Relaxed structures: CoPd7

In CoPd7, one Co atom in 4 was replaced by Fe or Ru. All runs used one cell of 32 atoms, in which the atoms and the lattice relaxed.

CoPd7 (C2/m), spin-polarized, relaxed in r2SCAN:
{"group": "C2/m", "cell": {"a": 5.464, "b": 5.463, "c": 8.291, "beta": 109.23}, "sites": [["Co", "2a", 0, 0, 0], ["Pd", "2b", 0, 0.5, 0], ["Pd", "4i", 0.2488, 0.5, 0.4974], ["Pd", "8j", 0.1291, 0.25, 0.7582]]}

CoPd7 (C2/m), spin-polarized, relaxed in PBEsol:
{"group": "C2/m", "cell": {"a": 5.43, "b": 5.428, "c": 8.15, "beta": 109.45}, "sites": [["Co", "2a", 0, 0, 0], ["Pd", "2b", 0, 0.5, 0], ["Pd", "4i", 0.2495, 0.5, 0.4991], ["Pd", "8j", 0.1293, 0.25, 0.7587]]}

Fe substituting for Co in CoPd7 (C2/m), 1 in 4, spin-polarized, relaxed in r2SCAN:
{"group": "C2/m", "cell": {"a": 10.992, "b": 10.987, "c": 8.22, "beta": 109.54}, "sites": [["Co", "2b", 0, 0.5, 0], ["Co", "4e", 0.25, 0.25, 0], ["Fe", "2a", 0, 0, 0], ["Pd", "4g", 0, 0.2507, 0], ["Pd", "4i", 0.1255, 0, 0.5028], ["Pd", "4i", 0.1259, 0.5, 0.5026], ["Pd", "4i", 0.2492, 0.5, 0.9998], ["Pd", "8j", 0.0643, 0.375, 0.7572], ["Pd", "8j", 0.0645, 0.1247, 0.7589], ["Pd", "8j", 0.1244, 0.2498, 0.4976], ["Pd", "8j", 0.1852, 0.1249, 0.2414], ["Pd", "8j", 0.1857, 0.375, 0.2425]]}

Fe substituting for Co in CoPd7 (C2/m), 1 in 4, spin-polarized, relaxed in PBEsol:
{"group": "C2/m", "cell": {"a": 10.879, "b": 10.875, "c": 8.143, "beta": 109.5}, "sites": [["Co", "2b", 0, 0.5, 0], ["Co", "4e", 0.25, 0.25, 0], ["Fe", "2a", 0, 0, 0], ["Pd", "4g", 0, 0.2507, 0], ["Pd", "4i", 0.1251, 0, 0.5007], ["Pd", "4i", 0.1253, 0.5, 0.5008], ["Pd", "4i", 0.2493, 0.5, 0.0002], ["Pd", "8j", 0.0647, 0.375, 0.7584], ["Pd", "8j", 0.0649, 0.1251, 0.7589], ["Pd", "8j", 0.1246, 0.2499, 0.4983], ["Pd", "8j", 0.1855, 0.1251, 0.241], ["Pd", "8j", 0.1855, 0.3749, 0.2417]]}

Ru substituting for Co in CoPd7 (C2/m), 1 in 4, spin-polarized, relaxed in r2SCAN:
{"group": "C2/m", "cell": {"a": 10.994, "b": 10.989, "c": 8.256, "beta": 109.45}, "sites": [["Co", "2b", 0, 0.5, 0], ["Co", "4e", 0.25, 0.25, 0], ["Pd", "4g", 0, 0.2502, 0], ["Pd", "4i", 0.1257, 0.5, 0.5029], ["Pd", "4i", 0.1259, 0, 0.5033], ["Pd", "4i", 0.2498, 0.5, 0.9998], ["Pd", "8j", 0.0638, 0.3756, 0.7576], ["Pd", "8j", 0.065, 0.1259, 0.7563], ["Pd", "8j", 0.1244, 0.2501, 0.4975], ["Pd", "8j", 0.1849, 0.3756, 0.2419], ["Pd", "8j", 0.187, 0.126, 0.2441], ["Ru", "2a", 0, 0, 0]]}

Ru substituting for Co in CoPd7 (C2/m), 1 in 4, spin-polarized, relaxed in PBEsol:
{"group": "C2/m", "cell": {"a": 10.88, "b": 10.878, "c": 8.159, "beta": 109.47}, "sites": [["Co", "2b", 0, 0.5, 0], ["Co", "4e", 0.25, 0.25, 0], ["Pd", "4g", 0, 0.2503, 0], ["Pd", "4i", 0.125, 0.5, 0.5013], ["Pd", "4i", 0.1255, 0, 0.5007], ["Pd", "4i", 0.2497, 0.5, 0.9999], ["Pd", "8j", 0.0642, 0.3755, 0.7588], ["Pd", "8j", 0.0651, 0.1257, 0.7572], ["Pd", "8j", 0.1249, 0.2504, 0.4995], ["Pd", "8j", 0.1849, 0.3756, 0.2413], ["Pd", "8j", 0.1863, 0.1258, 0.2427], ["Ru", "2a", 0, 0, 0]]}
